GdFe10Si2 (Immm)

The starting structure is Materials Project mp-1225229.

Method
VASP relaxed the atoms and the lattice in PBE+U, with PBE PAW potentials (Si, Fe_pv, Gd), a 520 eV cutoff, Gaussian smearing of 0.1 eV, U = 6 eV on Gd f and 6×6×6 k-points along the computed cell's own vectors. The spins are collinear and spin–orbit coupling is left out, so no moment has an orbital part. An atom's moment is the part within a sphere round it, so the atoms' moments needn't add up to the cell's. In a test, such moments on V to Ni lay typically 0.2 to 0.4 μB from measured ordered moments. In a test, a search of spin orders like the one below ended with antiparallel spins for three in four known antiferromagnets, and with parallel ones for seven in eight ferromagnets.

Computing times, on virtual CPUs of a shared Intel Xeon server
Method | k-points | Work | Runs | Total CPU time
PBE+U (VASP) | 6×6×6 | 1 cell of 13 atoms, relaxed | 5 | 47 h
A total includes any relaxation, mostly from another method's geometry, and further runs for band edges, spin states, other properties or references, whose cells and meshes can differ.

The PBE+U formation energy is against the pure elements, each relaxed by the same method, and has no fitted corrections. In a test on known compounds, such values lay typically 0.05 eV per atom from measured enthalpies, and over 0.18 in one case of ten. It doesn't show whether the crystal is stable against other compounds.

Structure
The crystal is orthorhombic (Immm). Its 13-atom cell in extended XYZ format, in Å:
13
Lattice="-2.3667 4.1659 4.1928 2.3667 -4.1659 4.1928 2.3667 4.1659 -4.1928" pbc="T T T"
Si 2.367 0 1.986
Si 0 4.166 2.207
Fe 0 0 5.352
Fe 0 0 3.033
Fe 0 2.962 0
Fe 0 5.37 0
Fe 0 2.389 4.193
Fe 2.367 1.777 0
Fe 1.183 2.083 2.096
Fe -1.183 2.083 2.096
Fe 1.183 -2.083 2.096
Fe 1.183 2.083 -2.096
Gd 0 0 0

Spin moments in μB, in the same order of atoms:
PBE+U: −0.08 −0.08 2.35 2.35 2.38 2.38 2.22 2.22 1.86 1.86 1.86 1.86 −7.04

Results
Property | Method and value
Net spin moment of the 13-atom cell | PBE+U gives 13.20 μB
Formation energy | PBE+U gives −0.235 eV/atom
Volume | PBE+U gives 12.72 Å³ per atom

In PBE+U the state given has antiparallel spins that don't cancel, and no gap or one of under 0.1 eV. Its spins started with sizes of 3 μB on Fe and 7 μB on Gd. The crystal was first relaxed from a start with the spin of Gd opposed to those of the 3d metals, and one other pattern of signs was then tried at that geometry. The first state is the one given. The other had parallel spins, with a net moment of 27.26 μB for this cell, and lay 22 meV per atom of Fe or Gd above it. An order that wasn't tried may lie lower. The relaxation kept the symmetry of the atoms and their starting spins. Any distortions of under 0.02 Å were then averaged out.